Relaxed structures: ScZrCu2

In ScZrCu2, every Zr atom was replaced by Ti or Hf. Each began in the structure of ScZrCu2, and the atoms and the lattice relaxed within its symmetry.

ScTiCu2 (Pm), held on the lattice of ScZrCu2, relaxed in PBEsol (Quantum ESPRESSO):
{"group": "Pm", "cell": {"a": 3.252, "b": 4.264, "c": 4.912, "beta": 98.67}, "sites": [["Cu", "1a", 0.4577, 0, 0.3496], ["Cu", "1b", 0.5311, 0.5, 0.6681], ["Sc", "1b", 0.9133, 0.5, 0.2125], ["Ti", "1a", 0.0979, 0, 0.7699]]}
